Relaxed structures: MgZn7S4Se4

One point defect at a time was put into MgZn7S4Se4: Zn vacancy (site 4 of 7); Se vacancy (site 2 of 4); Se interstitial. The perfect cell has 32 atoms. Its lattice was held, and the atoms relaxed.

MgZn7S4Se4 (P1), relaxed in r2SCAN:
32
Lattice="-7.2719 1.9664 -0.007 0 7.8655 0 -0.9353 -1.9664 -12.0478" pbc="T T T"
Se -4.119 1.967 -11.216
Se -4.119 5.899 -11.216
S -8.023 1.966 -10.732
S -8.023 5.899 -10.732
Zn -1.925 1.966 -10.104
Zn -1.925 5.899 -10.104
Zn -5.957 1.966 -9.619
Zn -5.957 5.899 -9.619
Se -5.713 3.933 -8.212
Se -5.713 7.866 -8.212
Se -2.355 1.966 -7.669
Se -2.355 5.899 -7.669
Zn -3.615 0 -6.974
Zn -3.615 3.933 -6.974
Mg -7.444 3.933 -6.38
Mg -7.444 7.866 -6.38
S -7.232 1.967 -5
S -7.232 5.899 -5
S -3.941 3.933 -4.623
S -3.941 7.865 -4.623
Zn -5.123 1.966 -3.957
Zn -5.123 5.899 -3.957
Zn -1.819 0 -3.575
Zn -1.819 3.933 -3.575
Se -1.598 1.967 -2.159
Se -1.598 5.899 -2.159
S -5.519 1.966 -1.636
S -5.519 5.899 -1.636
Zn -6.689 3.933 -1.01
Zn -6.689 7.865 -1.01
Zn -3.441 1.967 -0.571
Zn -3.441 5.899 -0.571

MgZn7S4Se4 (P1), relaxed in PBEsol:
32
Lattice="-7.228 1.9552 -0.01 0 7.8209 0 -0.9347 -1.9552 -11.9868" pbc="T T T"
Se -4.099 1.956 -11.162
Se -4.099 5.866 -11.162
S -7.981 1.955 -10.684
S -7.981 5.865 -10.684
Zn -1.916 1.955 -10.058
Zn -1.916 5.865 -10.058
Zn -5.93 1.955 -9.577
Zn -5.93 5.866 -9.577
Se -5.68 3.911 -8.181
Se -5.68 7.821 -8.181
Se -2.35 1.955 -7.638
Se -2.35 5.865 -7.638
Zn -3.599 0 -6.937
Zn -3.599 3.91 -6.937
Mg -7.403 3.911 -6.347
Mg -7.403 7.821 -6.347
S -7.183 1.956 -4.961
S -7.183 5.866 -4.961
S -3.917 3.91 -4.602
S -3.917 7.821 -4.602
Zn -5.085 1.955 -3.933
Zn -5.085 5.865 -3.933
Zn -1.811 0 -3.557
Zn -1.811 3.911 -3.557
Se -1.59 1.956 -2.147
Se -1.59 5.866 -2.147
S -5.488 1.955 -1.628
S -5.488 5.865 -1.628
Zn -6.648 3.91 -1.009
Zn -6.648 7.82 -1.009
Zn -3.423 1.956 -0.569
Zn -3.423 5.866 -0.569

A neutral Zn vacancy (site 4 of 7) in MgZn7S4Se4 (P1), 32-atom cell, spin-polarized, relaxed in r2SCAN:
31
Lattice="-7.2719 1.9664 -0.007 0 7.8655 0 -0.9353 -1.9664 -12.0478" pbc="T T T"
Se -4.13 5.89 -11.216
Se -4.143 1.959 -11.125
S -8.023 1.979 -10.724
S -8.026 5.904 -10.705
Zn -1.888 1.924 -10.096
Zn -1.893 5.957 -10.129
Zn -5.947 5.898 -9.571
Se -5.651 0.1 -8.318
Se -5.653 3.831 -8.318
Se -2.335 5.9 -7.677
Se -2.316 1.97 -7.647
Zn -3.63 -0.003 -7.003
Zn -3.635 3.94 -7.009
Mg -7.351 3.918 -6.427
Mg -7.368 7.883 -6.443
S -7.246 1.962 -4.984
S -7.233 5.906 -5.024
S -3.951 3.933 -4.636
S -3.95 7.865 -4.629
Zn -5.134 5.899 -3.958
Zn -5.131 1.966 -3.947
Zn -1.843 -0.002 -3.56
Zn -1.823 3.934 -3.602
Se -1.646 1.984 -2.141
Se -1.623 5.879 -2.127
S -5.55 1.974 -1.626
S -5.539 5.889 -1.635
Zn -6.691 7.859 -0.977
Zn -6.738 3.937 -0.945
Zn -3.494 1.984 -0.523
Zn -3.486 5.862 -0.527

A neutral Zn vacancy (site 4 of 7) in MgZn7S4Se4 (P1), 32-atom cell, spin-polarized, relaxed in PBEsol:
31
Lattice="-7.228 1.9552 -0.01 0 7.8209 0 -0.9347 -1.9552 -11.9868" pbc="T T T"
Se -4.106 5.858 -11.164
Se -4.199 1.952 -10.986
S -7.96 1.977 -10.663
S -7.985 5.867 -10.653
Zn -1.918 1.914 -10.076
Zn -1.881 5.928 -10.088
Zn -5.917 5.858 -9.518
Se -5.609 0.131 -8.323
Se -5.61 3.756 -8.336
Se -2.296 1.96 -7.622
Se -2.328 5.867 -7.649
Zn -3.614 0.002 -6.972
Zn -3.624 3.915 -6.983
Mg -7.281 3.891 -6.405
Mg -7.31 7.839 -6.423
S -7.181 5.871 -4.995
S -7.198 1.949 -4.947
S -3.926 3.91 -4.623
S -3.926 7.822 -4.612
Zn -5.094 1.956 -3.922
Zn -5.096 5.866 -3.934
Zn -1.812 3.911 -3.587
Zn -1.837 -0.001 -3.536
Se -1.644 1.976 -2.12
Se -1.614 5.844 -2.109
S -5.517 1.969 -1.616
S -5.502 5.853 -1.626
Zn -6.645 7.815 -0.973
Zn -6.704 3.919 -0.939
Zn -3.477 2.011 -0.499
Zn -3.464 5.795 -0.505

A neutral Se vacancy (site 2 of 4) in MgZn7S4Se4 (P1), 32-atom cell, relaxed in r2SCAN:
31
Lattice="-7.2719 1.9664 -0.007 0 7.8655 0 -0.9353 -1.9664 -12.0478" pbc="T T T"
Se -4.058 1.996 -11.233
Se -4.162 5.979 -11.065
S -8.035 2.021 -10.746
S -7.857 5.976 -10.588
Zn -1.911 5.866 -10.087
Zn -1.862 2.093 -10.029
Zn -5.964 2.439 -9.897
Zn -5.667 6.369 -9.031
Se -5.733 3.994 -8.121
Se -2.542 1.763 -7.683
Se -2.277 5.846 -7.648
Zn -4.075 7.608 -7.254
Zn -3.555 3.855 -6.959
Mg -7.17 7.713 -6.574
Mg -7.593 3.812 -6.387
S -7.212 1.81 -5.095
S -7.269 5.819 -5.04
S -3.995 7.789 -4.744
S -3.945 3.895 -4.609
Zn -5.123 1.9 -3.992
Zn -5.155 5.861 -3.969
Zn -1.842 -0.095 -3.691
Zn -1.828 3.937 -3.552
Se -1.603 1.895 -2.217
Se -1.597 5.911 -2.111
S -5.503 1.965 -1.648
S -5.532 5.925 -1.625
Zn -6.694 3.932 -1.047
Zn -6.673 7.898 -0.901
Zn -3.421 1.945 -0.578
Zn -3.46 5.996 -0.53

A neutral Se vacancy (site 2 of 4) in MgZn7S4Se4 (P1), 32-atom cell, relaxed in PBEsol:
31
Lattice="-7.228 1.9552 -0.01 0 7.8209 0 -0.9347 -1.9552 -11.9868" pbc="T T T"
Se -4.024 1.98 -11.177
Se -4.144 5.947 -11.007
S -7.992 2.007 -10.693
S -7.8 5.949 -10.526
Zn -1.841 2.08 -9.973
Zn -1.905 5.84 -10.03
Zn -5.925 2.402 -9.834
Zn -5.673 6.321 -9.018
Se -5.705 3.98 -8.081
Se -2.55 1.746 -7.648
Se -2.273 5.823 -7.607
Zn -4.067 7.56 -7.224
Zn -3.539 3.839 -6.921
Mg -7.085 7.666 -6.584
Mg -7.564 3.789 -6.343
S -7.165 1.785 -5.066
S -7.226 5.798 -5.01
S -3.974 7.747 -4.73
S -3.924 3.877 -4.585
Zn -5.092 1.891 -3.973
Zn -5.127 5.831 -3.95
Zn -1.833 -0.1 -3.682
Zn -1.818 3.924 -3.533
Se -1.59 1.883 -2.214
Se -1.59 5.883 -2.09
S -5.469 1.956 -1.641
S -5.503 5.893 -1.618
Zn -6.653 3.91 -1.042
Zn -6.629 7.857 -0.897
Zn -3.396 1.934 -0.581
Zn -3.448 5.96 -0.52

A neutral Se interstitial in MgZn7S4Se4 (P1), 32-atom cell, relaxed in r2SCAN:
33
Lattice="-7.2719 1.9664 -0.007 0 7.8655 0 -0.9353 -1.9664 -12.0478" pbc="T T T"
Se -4.034 1.975 -11.267
Se -4.052 5.876 -11.347
S -7.891 2.05 -10.898
S -7.887 5.816 -10.813
Zn -1.784 5.805 -10.536
Zn -1.872 1.946 -10.125
Zn -5.881 1.916 -9.692
Zn -5.816 5.887 -9.668
Se -1.626 -1.055 -8.411
Se -5.511 -0.027 -8.27
Se -5.776 3.9 -8.283
Se -2.373 2.141 -7.664
Zn -3.854 3.822 -6.872
Zn -3.66 0.265 -6.777
Se -2.68 5.864 -6.518
Mg -7.322 7.917 -6.483
Mg -7.461 3.965 -6.404
S -7.168 5.941 -5.075
S -7.233 2.008 -5.029
S -4.006 3.915 -4.497
S -4.024 8.043 -4.453
Zn -5.109 5.965 -3.999
Zn -5.242 2.048 -3.826
Zn -1.779 3.97 -3.673
Zn -1.822 0.045 -3.612
Se -1.554 2.022 -2.227
Se -1.54 5.919 -2.24
S -5.455 5.928 -1.706
S -5.526 1.996 -1.547
Zn -6.647 4.012 -1.139
Zn -6.645 7.839 -1.081
Zn -3.382 5.868 -0.668
Zn -3.382 1.994 -0.632

A neutral Se interstitial in MgZn7S4Se4 (P1), 32-atom cell, relaxed in PBEsol:
33
Lattice="-7.228 1.9552 -0.01 0 7.8209 0 -0.9347 -1.9552 -11.9868" pbc="T T T"
Se -4.027 5.841 -11.294
Se -4.016 1.964 -11.212
S -7.859 2.032 -10.835
S -7.846 5.775 -10.763
Zn -1.776 5.762 -10.463
Zn -1.868 1.933 -10.073
Zn -5.856 1.9 -9.649
Zn -5.788 5.846 -9.635
Se -1.613 -1.006 -8.365
Se -5.754 3.874 -8.255
Se -5.473 -0.036 -8.25
Se -2.368 2.136 -7.637
Zn -3.634 0.261 -6.755
Zn -3.841 3.817 -6.85
Se -2.652 5.834 -6.452
Mg -7.258 7.867 -6.455
Mg -7.424 3.932 -6.368
S -7.185 1.987 -4.989
S -7.12 5.904 -5.042
S -3.979 3.899 -4.484
S -4.003 8.001 -4.44
Zn -5.07 5.934 -3.979
Zn -5.205 2.043 -3.798
Zn -1.77 3.95 -3.663
Zn -1.82 0.041 -3.601
Se -1.55 2.01 -2.222
Se -1.536 5.885 -2.231
S -5.427 5.893 -1.698
S -5.497 1.986 -1.532
Zn -6.616 3.988 -1.134
Zn -6.611 7.795 -1.08
Zn -3.366 5.833 -0.668
Zn -3.363 1.982 -0.63
